Relaxed structures: LiAlNi4Se8

One point defect at a time was put into LiAlNi4Se8: Ni vacancy; Se-on-Ni antisite; Se vacancy (next to 1 Al and 3 Ni). The perfect cell has 28 atoms. Its lattice was held, and the atoms relaxed.

LiAlNi4Se8 (I-4m2), relaxed in PBEsol:
{"group": "I-4m2", "cell": {"a": 7.16, "c": 10.126}, "sites": [["Al", "2a", 0, 0, 0], ["Li", "2c", 0, 0.5, 0.25], ["Ni", "8i", 0, 0.2424, 0.6208], ["Se", "8i", 0, 0.2219, 0.3885], ["Se", "8i", 0, 0.2767, 0.8617]]}

A neutral Ni vacancy in LiAlNi4Se8 (I-4m2), 28-atom cell, relaxed in PBEsol:
27
Lattice="5.0629 0 5.0629 5.0629 0 -5.0629 0 10.1259 0" pbc="T T T"
Al 5.055 0.098 -5.055
Se 3.949 3.28 -3.949
Se 5.876 6.17 -3.875
Ni 6.221 3.856 -3.794
Se 3.747 8.731 -3.747
Li 2.333 2.494 -2.333
Se 6.419 3.731 -1.356
Se 3.629 6.487 -1.399
Se 1.425 8.789 -1.425
Ni 6.36 1.233 -1.297
Ni 3.888 8.898 -1.3
Se 4.014 1.121 -1.194
Ni 8.857 3.856 -1.158
Ni 1.165 6.391 -1.165
Se 6.272 8.954 -1.209
Se 1.052 4.081 -1.052
Se 8.938 6.17 -0.813
Al 4.989 5.215 0.074
Se 6.257 1.121 1.049
Se 4.019 9.054 1.044
Ni 3.904 1.265 1.159
Ni 6.362 8.898 1.175
Se 1.511 1.445 1.348
Se 3.622 3.75 1.441
Se 6.462 6.487 1.434
Li 2.697 7.389 2.366
Se 3.714 1.445 3.552

A neutral Se-on-Ni antisite in LiAlNi4Se8 (I-4m2), 28-atom cell, relaxed in PBEsol:
28
Lattice="5.0629 0 5.0629 5.0629 0 -5.0629 0 10.1259 0" pbc="T T T"
Se 3.975 3.719 -3.975
Se 3.841 6.275 -3.841
Se 3.616 8.953 -3.616
Li 2.524 2.485 -2.524
Li 7.569 7.682 -2.506
Se 6.482 3.641 -1.419
Se 1.386 8.74 -1.386
Ni 6.281 1.234 -1.218
Se 1.165 3.882 -1.165
Ni 1.245 6.269 -1.245
Se 3.633 6.507 -1.188
Ni 3.824 8.939 -1.203
Se 3.934 1.16 -1.115
Se 6.172 9.029 -1.109
Al 0.023 0.039 -0.023
Al 5.074 4.985 -0.011
Se 6.178 1.16 1.129
Se 1.311 6.152 1.108
Se 3.925 9.035 1.138
Ni 3.838 1.235 1.225
Ni 1.264 3.79 1.205
Ni 6.266 8.939 1.239
Se 1.415 1.385 1.411
Se 3.666 3.627 1.396
Se 6.251 6.507 1.429
Se 3.652 1.385 3.648
Ni 3.858 3.79 3.799
Se 3.955 6.152 3.752

A neutral Se vacancy (next to 1 Al and 3 Ni) in LiAlNi4Se8 (I-4m2), 28-atom cell, relaxed in PBEsol:
27
Lattice="5.0629 0 5.0629 5.0629 0 -5.0629 0 10.1259 0" pbc="T T T"
Se 3.713 8.715 -3.611
Li 2.771 2.708 -2.292
Se 6.45 3.604 -1.476
Se 3.71 6.465 -1.353
Se 1.452 8.715 -1.35
Ni 3.942 8.875 -1.121
Se 4.057 1.091 -1.006
Ni 6.376 1.3 -0.986
Se 6.343 9.111 -1.009
Al 5.071 4.985 0.008
Se 9.019 3.973 1.031
Se 1.05 6.322 1.05
Ni 1.222 3.978 1.222
Ni 8.863 6.312 1.219
Ni 4.077 1.3 1.313
Ni 6.402 8.945 1.34
Se 4.054 9.111 1.281
Se 6.453 1.204 1.39
Se 3.587 3.604 1.387
Se 6.468 6.414 1.405
Li 2.366 7.734 2.366
Se 3.607 1.309 3.607
Ni 3.779 3.862 3.779
Ni 6.282 6.312 3.801
Se 3.868 6.465 3.868
Se 6.094 3.973 3.957
Al 4.095 9.041 4.095
